Crystal record: NaNiSbO4 (Imma)

The starting structure is that of LiNiSbO4 (Imma), with Li replaced by Na.

VASP relaxed the atoms and the lattice in PBE+U, with PBE PAW potentials (O, Na_pv, Ni_pv, Sb), a 520 eV cutoff, Gaussian smearing of 0.05 eV, U = 6.2 eV on Ni d and 4×4×4 k-points along the computed cell's own vectors. r2SCAN was run once at that geometry, with no U, from the same starting spins. The spins are collinear and spin–orbit coupling is left out, so no moment has an orbital part. An atom's moment is the part within a sphere round it, so the atoms' moments needn't add up to the cell's. In a test, such moments on V to Ni lay typically 0.2 to 0.4 μB from measured ordered moments. In a test, a search of spin orders like the one below ended with antiparallel spins for three in four known antiferromagnets, and with parallel ones for seven in eight ferromagnets.

Computing times, on virtual CPUs of a shared server
Method | k-points | Work | Runs | Total CPU time
PBE+U (VASP) | 4×4×4 | 1 cell of 28 atoms, relaxed | 6 | 3.9 h
r2SCAN (VASP) | 4×4×4 | 1 cell of 28 atoms, fixed geometry | 1 | 2 h
A total includes any relaxation, mostly from another method's geometry, and further runs for band edges, spin states, other properties or references, whose cells and meshes can differ.

The PBE+U formation energy is against the pure elements, each relaxed by the same method but with no U on Ni. It includes the fitted corrections of Wang et al. (2021) that the Materials Project uses: −0.687 eV for each O and −2.541 eV for each Ni. In a test on known compounds, such values lay typically 0.05 eV per atom from measured enthalpies, and over 0.18 in one case of ten. It doesn't show whether the crystal is stable against other compounds.

Property | Method and value
Net spin moment of the 28-atom cell | PBE+U gives 0.00 μB, r2SCAN gives 0.00 μB
Formation energy | PBE+U gives −1.793 eV/atom
Volume | PBE+U gives 12.76 Å³ per atom

In PBE+U the state given has antiparallel spins that cancel, and a gap at the computed k-points. Its spins started with sizes of 3 μB on Ni. The cell was doubled to hold this order. The crystal was first relaxed from a start with parallel spins, and two other patterns of signs were then tried at that geometry. The lower lay 2 meV per atom of Ni below the first state, so it was relaxed in its turn and is the one given. The first had parallel spins, with a net moment of 8.00 μB for this cell. So small a difference leaves the true order open. The relaxation kept the symmetry of the atoms and their starting spins. Any distortions of under 0.02 Å were then averaged out.

The crystal is orthorhombic (Imma). Its 28-atom cell in fractional coordinates:
a, b, c = 6.325, 6.325, 10.934 Å; α, β, γ = 89.81°, 106.63°, 60.02°
O 0.7809 0.336 0.8723
O 0.2083 0.4086 0.3723
O 0.7917 0.5914 0.6277
O 0.2191 0.664 0.1277
O 0.7811 0.6249 0.1562
O 0.7811 0.4062 0.3749
O 0.2189 0.3751 0.8438
O 0.2189 0.5938 0.6251
O 0.7809 0.836 0.3723
O 0.2083 0.9086 0.8723
O 0.7917 0.0914 0.1277
O 0.2191 0.164 0.6277
O 0.7811 0.1249 0.6562
O 0.7811 0.9062 0.8749
O 0.2189 0.8751 0.3438
O 0.2189 0.0938 0.1251
Na 0.6369 0.6934 0.9434
Na 0.3631 0.3066 0.0566
Na 0.6369 0.1934 0.4434
Na 0.3631 0.8066 0.5566
Ni 0.5 0.75 0.25
Ni 0 0.75 0.75
Ni 0.5 0.25 0.75
Ni 0 0.25 0.25
Sb 0 0.75 0.25
Sb 0 0 0
Sb 0 0.25 0.75
Sb 0 0.5 0.5

Spin moments in μB, in the same order of atoms:
PBE+U: −0.03 0.03 −0.03 0.03 0.06 0.06 −0.06 −0.06 0.03 −0.03 0.03 −0.03 −0.06 −0.06 0.06 0.06 0.00 0.00 0.00 0.00 1.78 −1.78 −1.78 1.78 0.00 0.00 0.00 0.00
r2SCAN: −0.04 0.04 −0.04 0.04 0.10 0.10 −0.10 −0.10 0.04 −0.04 0.04 −0.04 −0.10 −0.10 0.10 0.10 0.00 0.00 0.00 0.00 1.67 −1.67 −1.67 1.67 0.00 0.00 0.00 0.00